Relaxed structures: CuAlO2

A uniaxial stress strained CuAlO2 along [11-20]. Positive strain is tensile. The atoms and the rest of the lattice relaxed, so that the only stress is the imposed one.

CuAlO2 (P63/mmc), relaxed in vdW-DF-C09 (SIESTA):
{"group": "P6_3/mmc", "cell": {"a": 2.853, "c": 11.329}, "sites": [["Al", "2a", 0, 0, 0], ["Cu", "2c", "1/3", "2/3", 0.25], ["O", "4f", "1/3", "2/3", 0.0855]]}

CuAlO2 (P63/mmc), +0.8% uniaxial strain along [11-20], relaxed in HSE06 (VASP):
{"group": "Cmcm", "cell": {"a": 2.879, "b": 4.939, "c": 11.299}, "sites": [["Al", "4a", 0, 0, 0], ["Cu", "4c", 0, 0.3329, 0.75], ["O", "8f", 0, 0.3332, 0.5848]]}

CuAlO2 (P63/mmc), +0.8% uniaxial strain along [11-20], relaxed in PBEsol (GPAW):
{"group": "Cmcm", "cell": {"a": 2.88, "b": 4.94, "c": 11.33}, "sites": [["Al", "4a", 0, 0, 0], ["Cu", "4c", 0, 0.3331, 0.75], ["O", "8f", 0, 0.3335, 0.5853]]}

CuAlO2 (P63/mmc), +0.8% uniaxial strain along [11-20], relaxed in r2SCAN (VASP):
{"group": "Cmcm", "cell": {"a": 2.866, "b": 4.915, "c": 11.305}, "sites": [["Al", "4a", 0, 0, 0], ["Cu", "4c", 0, 0.3331, 0.75], ["O", "8f", 0, 0.3333, 0.5849]]}

CuAlO2 (P63/mmc), +0.8% uniaxial strain along [11-20], relaxed in vdW-DF-C09 (SIESTA):
{"group": "Cmcm", "cell": {"a": 2.876, "b": 4.933, "c": 11.319}, "sites": [["Al", "4a", 0, 0, 0], ["Cu", "4c", 0, 0.3326, 0.75], ["O", "8f", 0, 0.3334, 0.5854]]}

CuAlO2 (P63/mmc), +1.6% uniaxial strain along [11-20], relaxed in HSE06 (VASP):
{"group": "Cmcm", "cell": {"a": 2.902, "b": 4.93, "c": 11.289}, "sites": [["Al", "4a", 0, 0, 0], ["Cu", "4c", 0, 0.3325, 0.75], ["O", "8f", 0, 0.3331, 0.5847]]}

CuAlO2 (P63/mmc), +1.6% uniaxial strain along [11-20], relaxed in PBEsol (GPAW):
{"group": "Cmcm", "cell": {"a": 2.903, "b": 4.932, "c": 11.318}, "sites": [["Al", "4a", 0, 0, 0], ["Cu", "4c", 0, 0.3329, 0.75], ["O", "8f", 0, 0.3336, 0.5852]]}

CuAlO2 (P63/mmc), +1.6% uniaxial strain along [11-20], relaxed in r2SCAN (VASP):
{"group": "Cmcm", "cell": {"a": 2.888, "b": 4.907, "c": 11.295}, "sites": [["Al", "4a", 0, 0, 0], ["Cu", "4c", 0, 0.3329, 0.75], ["O", "8f", 0, 0.3333, 0.5848]]}

CuAlO2 (P63/mmc), +1.6% uniaxial strain along [11-20], relaxed in vdW-DF-C09 (SIESTA):
{"group": "Cmcm", "cell": {"a": 2.899, "b": 4.926, "c": 11.308}, "sites": [["Al", "4a", 0, 0, 0], ["Cu", "4c", 0, 0.3326, 0.75], ["O", "8f", 0, 0.3336, 0.5853]]}

CuAlO2 (P63/mmc), +2.4% uniaxial strain along [11-20], relaxed in HSE06 (VASP):
{"group": "Cmcm", "cell": {"a": 2.924, "b": 4.921, "c": 11.279}, "sites": [["Al", "4a", 0, 0, 0], ["Cu", "4c", 0, 0.3321, 0.75], ["O", "8f", 0, 0.333, 0.5846]]}

CuAlO2 (P63/mmc), +2.4% uniaxial strain along [11-20], relaxed in PBEsol (GPAW):
{"group": "Cmcm", "cell": {"a": 2.926, "b": 4.923, "c": 11.307}, "sites": [["Al", "4a", 0, 0, 0], ["Cu", "4c", 0, 0.3326, 0.75], ["O", "8f", 0, 0.3336, 0.5851]]}

CuAlO2 (P63/mmc), +2.4% uniaxial strain along [11-20], relaxed in r2SCAN (VASP):
{"group": "Cmcm", "cell": {"a": 2.911, "b": 4.898, "c": 11.285}, "sites": [["Al", "4a", 0, 0, 0], ["Cu", "4c", 0, 0.3326, 0.75], ["O", "8f", 0, 0.3333, 0.5847]]}

CuAlO2 (P63/mmc), +2.4% uniaxial strain along [11-20], relaxed in vdW-DF-C09 (SIESTA):
{"group": "Cmcm", "cell": {"a": 2.921, "b": 4.918, "c": 11.298}, "sites": [["Al", "4a", 0, 0, 0], ["Cu", "4c", 0, 0.3331, 0.75], ["O", "8f", 0, 0.3338, 0.5851]]}

CuAlO2 (P63/mmc), +2.4% uniaxial strain along [11-20], other dimensions held, relaxed in HSE06 (VASP):
{"group": "Cmcm", "cell": {"a": 2.924, "b": 4.947, "c": 11.308}, "sites": [["Al", "4a", 0, 0, 0], ["Cu", "4c", 0, 0.3322, 0.75], ["O", "8f", 0, 0.3329, 0.5845]]}

CuAlO2 (P63/mmc), +2.4% uniaxial strain along [11-20], other dimensions held, relaxed in PBEsol (GPAW):
{"group": "Cmcm", "cell": {"a": 2.926, "b": 4.949, "c": 11.342}, "sites": [["Al", "4a", 0, 0, 0], ["Cu", "4c", 0, 0.3327, 0.75], ["O", "8f", 0, 0.3335, 0.585]]}

CuAlO2 (P63/mmc), +2.4% uniaxial strain along [11-20], other dimensions held, relaxed in r2SCAN (VASP):
{"group": "Cmcm", "cell": {"a": 2.911, "b": 4.924, "c": 11.315}, "sites": [["Al", "4a", 0, 0, 0], ["Cu", "4c", 0, 0.3325, 0.75], ["O", "8f", 0, 0.3332, 0.5846]]}

CuAlO2 (P63/mmc), +2.4% uniaxial strain along [11-20], other dimensions held, relaxed in vdW-DF-C09 (SIESTA):
{"group": "Cmcm", "cell": {"a": 2.921, "b": 4.941, "c": 11.33}, "sites": [["Al", "4a", 0, 0, 0], ["Cu", "4c", 0, 0.3328, 0.75], ["O", "8f", 0, 0.3336, 0.5851]]}
